Relaxed structures: WS3

The crystal structure of WS3 at 4 GPa was changed from P6/mmm to Pm-3m or P4/nmm. The composition was held, and the atoms and the lattice relaxed at 4 GPa within each structure's symmetry.

WS3 (Pm-3m), at 4 GPa, relaxed in PBEsol (GPAW):
{"group": "Pm-3m", "cell": {"a": 4.585}, "sites": [["S", "3d", 0, 0, 0.5], ["W", "1a", 0, 0, 0]]}

WS3 (P4/nmm), at 4 GPa, relaxed in PBEsol (GPAW):
{"group": "P4/nmm", "origin": 2, "cell": {"a": 6.407, "c": 4.661}, "sites": [["S", "2c", 0.25, 0.25, 0.5409], ["S", "4d", 0, 0, 0], ["W", "2c", 0.25, 0.25, 0.0742]]}
